Relaxed structures: C22H18O2

Hydrostatic pressure was applied to C22H18O2. The atoms and the lattice relaxed at each pressure.

C22H18O2 (P-1), relaxed in rVV10:
{"group": "P-1", "cell": {"a": 8.08, "b": 9.385, "c": 10.539, "alpha": 103.68, "beta": 102.46, "gamma": 91.16}, "sites": [["C", "2i", 0.0182, 0.7937, 0.8739], ["C", "2i", 0.0284, 0.3384, 0.2246], ["C", "2i", 0.0929, 0.5862, 0.7132], ["C", "2i", 0.105, 0.9786, 0.3516], ["C", "2i", 0.1596, 0.1112, 0.4489], ["C", "2i", 0.1649, 0.8466, 0.3742], ["C", "2i", 0.1869, 0.8551, 0.9125], ["C", "2i", 0.2348, 0.3362, 0.9349], ["C", "2i", 0.2609, 0.6446, 0.7544], ["C", "2i", 0.2744, 0.1107, 0.5682], ["C", "2i", 0.282, 0.8449, 0.4937], ["C", "2i", 0.3072, 0.7791, 0.8526], ["C", "2i", 0.3087, 0.5771, 0.1127], ["C", "2i", 0.3376, 0.9786, 0.5916], ["C", "2i", 0.3397, 0.4172, 0.0706], ["C", "2i", 0.3426, 0.7013, 0.5143], ["C", "2i", 0.424, 0.5898, 0.7167], ["C", "2i", 0.452, 0.3517, 0.1473], ["C", "2i", 0.4601, 0.9836, 0.7205], ["C", "2i", 0.4631, 0.1556, 0.2544], ["C", "2i", 0.4805, 0.6978, 0.6358], ["C", "2i", 0.4985, 0.8069, 0.8761], ["H", "2i", 0.0152, 0.9797, 0.2584], ["H", "2i", 0.0543, 0.483, 0.6371], ["H", "2i", 0.0774, 0.1518, 0.0769], ["H", "2i", 0.0983, 0.3443, 0.9327], ["H", "2i", 0.1114, 0.2139, 0.4305], ["H", "2i", 0.1229, 0.7428, 0.3002], ["H", "2i", 0.159, 0.3856, 0.2521], ["H", "2i", 0.1722, 0.5886, 0.109], ["H", "2i", 0.2239, 0.9557, 0.9919], ["H", "2i", 0.2599, 0.22, 0.9065], ["H", "2i", 0.2611, 0.3884, 0.8574], ["H", "2i", 0.3172, 0.2117, 0.6461], ["H", "2i", 0.3248, 0.1325, 0.2359], ["H", "2i", 0.3422, 0.6374, 0.0433], ["H", "2i", 0.3802, 0.6316, 0.214], ["H", "2i", 0.4106, 0.3481, 0.4031], ["H", "2i", 0.4206, 0.4737, 0.6653], ["H", "2i", 0.4404, 0.1148, 0.0304], ["O", "2i", 0.2812, 0.5848, 0.433], ["O", "2i", 0.5, 0.1001, 0.8073]]}

C22H18O2 (P-1), at 0.5 GPa, relaxed in rVV10:
{"group": "P-1", "cell": {"a": 8.032, "b": 9.323, "c": 10.29, "alpha": 103.91, "beta": 102.22, "gamma": 90.99}, "sites": [["C", "2i", 0.0184, 0.7952, 0.8794], ["C", "2i", 0.0273, 0.3387, 0.2205], ["C", "2i", 0.0945, 0.9769, 0.3453], ["C", "2i", 0.0948, 0.5855, 0.7149], ["C", "2i", 0.1515, 0.1113, 0.4433], ["C", "2i", 0.1566, 0.8446, 0.3683], ["C", "2i", 0.1869, 0.8584, 0.9168], ["C", "2i", 0.2327, 0.3289, 0.9262], ["C", "2i", 0.2628, 0.6457, 0.7552], ["C", "2i", 0.2715, 0.1124, 0.5631], ["C", "2i", 0.2783, 0.8443, 0.4885], ["C", "2i", 0.3028, 0.5733, 0.106], ["C", "2i", 0.3081, 0.7824, 0.8544], ["C", "2i", 0.3361, 0.4126, 0.0648], ["C", "2i", 0.3366, 0.9799, 0.5868], ["C", "2i", 0.3405, 0.7005, 0.5101], ["C", "2i", 0.4272, 0.5906, 0.7167], ["C", "2i", 0.4492, 0.3484, 0.1445], ["C", "2i", 0.4603, 0.154, 0.2566], ["C", "2i", 0.4647, 0.9863, 0.7162], ["C", "2i", 0.4822, 0.6979, 0.6322], ["C", "2i", 0.4998, 0.811, 0.8776], ["H", "2i", 0.0012, 0.9768, 0.2515], ["H", "2i", 0.0568, 0.4808, 0.6379], ["H", "2i", 0.0777, 0.1502, 0.0694], ["H", "2i", 0.0953, 0.3382, 0.923], ["H", "2i", 0.1016, 0.2143, 0.4248], ["H", "2i", 0.1129, 0.7393, 0.2939], ["H", "2i", 0.1578, 0.3868, 0.2474], ["H", "2i", 0.1654, 0.584, 0.102], ["H", "2i", 0.2234, 0.9599, 0.9979], ["H", "2i", 0.2579, 0.2116, 0.8993], ["H", "2i", 0.2608, 0.3789, 0.8459], ["H", "2i", 0.3166, 0.215, 0.6414], ["H", "2i", 0.3211, 0.1324, 0.2376], ["H", "2i", 0.3359, 0.6329, 0.0341], ["H", "2i", 0.374, 0.6298, 0.2093], ["H", "2i", 0.4092, 0.349, 0.4092], ["H", "2i", 0.4248, 0.4733, 0.6653], ["H", "2i", 0.4392, 0.1093, 0.0272], ["O", "2i", 0.2768, 0.5826, 0.429], ["O", "2i", 0.4896, 0.8946, 0.1981]]}

C22H18O2 (P-1), at 0.5 GPa, relaxed in r2SCAN+D3(BJ):
{"group": "P-1", "cell": {"a": 7.992, "b": 9.334, "c": 10.272, "alpha": 103.54, "beta": 102.0, "gamma": 91.51}, "sites": [["C", "2i", 0.0175, 0.7915, 0.8763], ["C", "2i", 0.0277, 0.3408, 0.2231], ["C", "2i", 0.0947, 0.5851, 0.7134], ["C", "2i", 0.098, 0.9753, 0.3477], ["C", "2i", 0.1556, 0.1086, 0.4446], ["C", "2i", 0.1591, 0.8442, 0.371], ["C", "2i", 0.1859, 0.8549, 0.9145], ["C", "2i", 0.2373, 0.3304, 0.9272], ["C", "2i", 0.2626, 0.6455, 0.7544], ["C", "2i", 0.2746, 0.1098, 0.5639], ["C", "2i", 0.2799, 0.8442, 0.4907], ["C", "2i", 0.305, 0.571, 0.107], ["C", "2i", 0.3075, 0.7806, 0.8531], ["C", "2i", 0.3382, 0.9784, 0.5881], ["C", "2i", 0.3385, 0.4121, 0.0657], ["C", "2i", 0.3422, 0.7018, 0.5119], ["C", "2i", 0.4275, 0.592, 0.7167], ["C", "2i", 0.4498, 0.3479, 0.1451], ["C", "2i", 0.4602, 0.154, 0.256], ["C", "2i", 0.465, 0.9849, 0.7172], ["C", "2i", 0.4832, 0.6997, 0.6335], ["C", "2i", 0.4993, 0.8099, 0.8771], ["H", "2i", 0.005, 0.9752, 0.2546], ["H", "2i", 0.0575, 0.4815, 0.6367], ["H", "2i", 0.079, 0.1557, 0.0733], ["H", "2i", 0.1001, 0.339, 0.9224], ["H", "2i", 0.1065, 0.2105, 0.4255], ["H", "2i", 0.1153, 0.7397, 0.2978], ["H", "2i", 0.1582, 0.3891, 0.2504], ["H", "2i", 0.1677, 0.58, 0.1018], ["H", "2i", 0.2219, 0.9553, 0.9951], ["H", "2i", 0.2625, 0.2145, 0.8999], ["H", "2i", 0.2683, 0.3821, 0.8491], ["H", "2i", 0.3201, 0.2113, 0.6414], ["H", "2i", 0.3213, 0.1314, 0.2368], ["H", "2i", 0.3389, 0.631, 0.0359], ["H", "2i", 0.3746, 0.6265, 0.2099], ["H", "2i", 0.4083, 0.3454, 0.4077], ["H", "2i", 0.4251, 0.4762, 0.6652], ["H", "2i", 0.4405, 0.1109, 0.0284], ["O", "2i", 0.2799, 0.5852, 0.4316], ["O", "2i", 0.4908, 0.898, 0.1976]]}

C22H18O2 (P-1), at 1 GPa, relaxed in rVV10 (doubtful):
{"group": "P-1", "cell": {"a": 7.955, "b": 9.235, "c": 10.208, "alpha": 103.95, "beta": 101.96, "gamma": 90.99}, "sites": [["C", "2i", 0.015, 0.7926, 0.8808], ["C", "2i", 0.0294, 0.3418, 0.2209], ["C", "2i", 0.0921, 0.9832, 0.3471], ["C", "2i", 0.0947, 0.5836, 0.7134], ["C", "2i", 0.1502, 0.1184, 0.4458], ["C", "2i", 0.1548, 0.8492, 0.3691], ["C", "2i", 0.1842, 0.858, 0.9186], ["C", "2i", 0.2332, 0.3286, 0.9217], ["C", "2i", 0.2634, 0.6455, 0.7546], ["C", "2i", 0.2724, 0.1191, 0.5653], ["C", "2i", 0.2784, 0.8485, 0.4892], ["C", "2i", 0.2982, 0.574, 0.105], ["C", "2i", 0.3074, 0.7832, 0.8551], ["C", "2i", 0.3337, 0.4122, 0.0626], ["C", "2i", 0.3378, 0.9849, 0.5881], ["C", "2i", 0.3414, 0.7033, 0.51], ["C", "2i", 0.4302, 0.5908, 0.7162], ["C", "2i", 0.4469, 0.3475, 0.1435], ["C", "2i", 0.4573, 0.1511, 0.2558], ["C", "2i", 0.4679, 0.9908, 0.7174], ["C", "2i", 0.4851, 0.6999, 0.6317], ["C", "2i", 0.4993, 0.1869, 0.1211], ["H", "2i", 0.0028, 0.0164, 0.7465], ["H", "2i", 0.0577, 0.4782, 0.635], ["H", "2i", 0.0826, 0.1545, 0.0668], ["H", "2i", 0.0943, 0.3397, 0.9153], ["H", "2i", 0.0999, 0.2227, 0.4279], ["H", "2i", 0.11, 0.7433, 0.2941], ["H", "2i", 0.1587, 0.5835, 0.0975], ["H", "2i", 0.1606, 0.3912, 0.2485], ["H", "2i", 0.2195, 0.9598, 0.0012], ["H", "2i", 0.2573, 0.2098, 0.8949], ["H", "2i", 0.2671, 0.3789, 0.8424], ["H", "2i", 0.3168, 0.1297, 0.2361], ["H", "2i", 0.3187, 0.2224, 0.6441], ["H", "2i", 0.3352, 0.6361, 0.0353], ["H", "2i", 0.3655, 0.6298, 0.2104], ["H", "2i", 0.4054, 0.3466, 0.4112], ["H", "2i", 0.4289, 0.4726, 0.6641], ["H", "2i", 0.4387, 0.1068, 0.025], ["O", "2i", 0.2758, 0.5845, 0.4288], ["O", "2i", 0.485, 0.889, 0.1965]]}

C22H18O2 (P-1), at 1 GPa, relaxed in r2SCAN+D3(BJ):
{"group": "P-1", "cell": {"a": 7.933, "b": 9.259, "c": 10.127, "alpha": 103.65, "beta": 101.75, "gamma": 91.43}, "sites": [["C", "2i", 0.0157, 0.7917, 0.8795], ["C", "2i", 0.0288, 0.3417, 0.2214], ["C", "2i", 0.0933, 0.9772, 0.3456], ["C", "2i", 0.0948, 0.5843, 0.7136], ["C", "2i", 0.1518, 0.1117, 0.4433], ["C", "2i", 0.1557, 0.8451, 0.3687], ["C", "2i", 0.1845, 0.8566, 0.9174], ["C", "2i", 0.2367, 0.3279, 0.9215], ["C", "2i", 0.2633, 0.6458, 0.7548], ["C", "2i", 0.2734, 0.1133, 0.5629], ["C", "2i", 0.2787, 0.8455, 0.4889], ["C", "2i", 0.3011, 0.5706, 0.104], ["C", "2i", 0.3073, 0.7825, 0.8545], ["C", "2i", 0.3363, 0.4107, 0.0623], ["C", "2i", 0.3385, 0.981, 0.5867], ["C", "2i", 0.3419, 0.7022, 0.5101], ["C", "2i", 0.4297, 0.592, 0.7167], ["C", "2i", 0.4478, 0.3466, 0.1433], ["C", "2i", 0.4576, 0.1523, 0.2565], ["C", "2i", 0.4684, 0.9879, 0.7159], ["C", "2i", 0.4851, 0.7002, 0.6319], ["C", "2i", 0.4997, 0.1877, 0.1214], ["H", "2i", 0.0014, 0.0231, 0.748], ["H", "2i", 0.0581, 0.4797, 0.6359], ["H", "2i", 0.0818, 0.1559, 0.0688], ["H", "2i", 0.0984, 0.3383, 0.915], ["H", "2i", 0.1016, 0.2144, 0.4245], ["H", "2i", 0.1112, 0.7396, 0.2948], ["H", "2i", 0.1598, 0.3907, 0.2488], ["H", "2i", 0.1623, 0.5792, 0.0967], ["H", "2i", 0.2199, 0.9576, 0.9995], ["H", "2i", 0.2609, 0.2106, 0.8949], ["H", "2i", 0.2712, 0.3787, 0.8427], ["H", "2i", 0.3178, 0.1305, 0.2368], ["H", "2i", 0.3201, 0.2158, 0.6409], ["H", "2i", 0.3374, 0.6316, 0.0331], ["H", "2i", 0.3684, 0.6264, 0.2089], ["H", "2i", 0.4061, 0.3454, 0.411], ["H", "2i", 0.4281, 0.4751, 0.6649], ["H", "2i", 0.4396, 0.1077, 0.0258], ["O", "2i", 0.2775, 0.5845, 0.4299], ["O", "2i", 0.4843, 0.8935, 0.1993]]}

C22H18O2 (P-1), at 2 GPa, relaxed in rVV10:
{"group": "P-1", "cell": {"a": 7.91, "b": 9.138, "c": 9.928, "alpha": 104.25, "beta": 101.5, "gamma": 90.47}, "sites": [["C", "2i", 0.0157, 0.7939, 0.8887], ["C", "2i", 0.027, 0.3429, 0.2145], ["C", "2i", 0.0801, 0.9804, 0.3399], ["C", "2i", 0.0978, 0.5816, 0.7164], ["C", "2i", 0.1413, 0.1183, 0.438], ["C", "2i", 0.145, 0.8457, 0.363], ["C", "2i", 0.1836, 0.8616, 0.9242], ["C", "2i", 0.2336, 0.3218, 0.9128], ["C", "2i", 0.2656, 0.6456, 0.7557], ["C", "2i", 0.2692, 0.1207, 0.5573], ["C", "2i", 0.2734, 0.8467, 0.4833], ["C", "2i", 0.2924, 0.5717, 0.0986], ["C", "2i", 0.3076, 0.7865, 0.8568], ["C", "2i", 0.3313, 0.4086, 0.0568], ["C", "2i", 0.3367, 0.9856, 0.5812], ["C", "2i", 0.3374, 0.7006, 0.5056], ["C", "2i", 0.4338, 0.5899, 0.7159], ["C", "2i", 0.4444, 0.3452, 0.1411], ["C", "2i", 0.4556, 0.1507, 0.2597], ["C", "2i", 0.4723, 0.9929, 0.7102], ["C", "2i", 0.4859, 0.698, 0.6266], ["C", "2i", 0.4989, 0.1832, 0.1202], ["H", "2i", 0.0187, 0.0206, 0.7539], ["H", "2i", 0.0623, 0.4742, 0.637], ["H", "2i", 0.0825, 0.1529, 0.056], ["H", "2i", 0.0891, 0.2234, 0.4198], ["H", "2i", 0.0943, 0.3368, 0.9042], ["H", "2i", 0.0982, 0.7376, 0.289], ["H", "2i", 0.1519, 0.5809, 0.0889], ["H", "2i", 0.1576, 0.3933, 0.2408], ["H", "2i", 0.2178, 0.9649, 0.0085], ["H", "2i", 0.2557, 0.2009, 0.8888], ["H", "2i", 0.2724, 0.3677, 0.8303], ["H", "2i", 0.3144, 0.132, 0.2399], ["H", "2i", 0.3185, 0.2263, 0.6351], ["H", "2i", 0.3313, 0.6336, 0.0273], ["H", "2i", 0.357, 0.6291, 0.2069], ["H", "2i", 0.4054, 0.3502, 0.4202], ["H", "2i", 0.4343, 0.4698, 0.6645], ["H", "2i", 0.4388, 0.1012, 0.0225], ["O", "2i", 0.2677, 0.5798, 0.427], ["O", "2i", 0.4736, 0.8843, 0.2064]]}

C22H18O2 (P-1), at 2 GPa, relaxed in r2SCAN+D3(BJ):
{"group": "P-1", "cell": {"a": 7.858, "b": 9.144, "c": 9.881, "alpha": 103.98, "beta": 101.3, "gamma": 91.03}, "sites": [["C", "2i", 0.0144, 0.7929, 0.8864], ["C", "2i", 0.0287, 0.3426, 0.2168], ["C", "2i", 0.0833, 0.9773, 0.3409], ["C", "2i", 0.0964, 0.5828, 0.7153], ["C", "2i", 0.1446, 0.1143, 0.4385], ["C", "2i", 0.1474, 0.8439, 0.3645], ["C", "2i", 0.1832, 0.86, 0.923], ["C", "2i", 0.2358, 0.3231, 0.913], ["C", "2i", 0.2649, 0.6462, 0.7556], ["C", "2i", 0.2715, 0.1172, 0.5581], ["C", "2i", 0.2751, 0.8455, 0.4848], ["C", "2i", 0.2945, 0.5697, 0.099], ["C", "2i", 0.3074, 0.7856, 0.8567], ["C", "2i", 0.3329, 0.4083, 0.0569], ["C", "2i", 0.338, 0.9835, 0.5824], ["C", "2i", 0.3395, 0.7009, 0.5068], ["C", "2i", 0.4333, 0.5913, 0.7164], ["C", "2i", 0.445, 0.3448, 0.1408], ["C", "2i", 0.4548, 0.1509, 0.2585], ["C", "2i", 0.4728, 0.9912, 0.7117], ["C", "2i", 0.4871, 0.6993, 0.6281], ["C", "2i", 0.4987, 0.1841, 0.1197], ["H", "2i", 0.0149, 0.0239, 0.7528], ["H", "2i", 0.0607, 0.4763, 0.6361], ["H", "2i", 0.0841, 0.1548, 0.0592], ["H", "2i", 0.0931, 0.2182, 0.4197], ["H", "2i", 0.0966, 0.336, 0.9046], ["H", "2i", 0.101, 0.7363, 0.2911], ["H", "2i", 0.1542, 0.5776, 0.0898], ["H", "2i", 0.1599, 0.3923, 0.2437], ["H", "2i", 0.2177, 0.9621, 0.0073], ["H", "2i", 0.2592, 0.2038, 0.8877], ["H", "2i", 0.2744, 0.3718, 0.8321], ["H", "2i", 0.3138, 0.131, 0.2386], ["H", "2i", 0.321, 0.2218, 0.6356], ["H", "2i", 0.3325, 0.6314, 0.0272], ["H", "2i", 0.3595, 0.6267, 0.2066], ["H", "2i", 0.4042, 0.3477, 0.4182], ["H", "2i", 0.4331, 0.4725, 0.6646], ["H", "2i", 0.4387, 0.1026, 0.0223], ["O", "2i", 0.2717, 0.5812, 0.4282], ["O", "2i", 0.4747, 0.8875, 0.2049]]}
